Relaxed structures: CsRbPb2Br6

In CsRbPb2Br6, every Br atom was replaced by Cl or I. Each began in the structure of CsRbPb2Br6, and the atoms and the lattice relaxed within its symmetry.

CsRbPb2I6 (P4/mmm), held on the lattice of CsRbPb2Br6, relaxed in PBEsol (Quantum ESPRESSO):
{"group": "P4/mmm", "cell": {"a": 5.854, "c": 11.755}, "sites": [["Cs", "1d", 0.5, 0.5, 0.5], ["I", "1a", 0, 0, 0], ["I", "1b", 0, 0, 0.5], ["I", "4i", 0, 0.5, 0.2466], ["Pb", "2g", 0, 0, 0.25], ["Rb", "1c", 0.5, 0.5, 0]]}
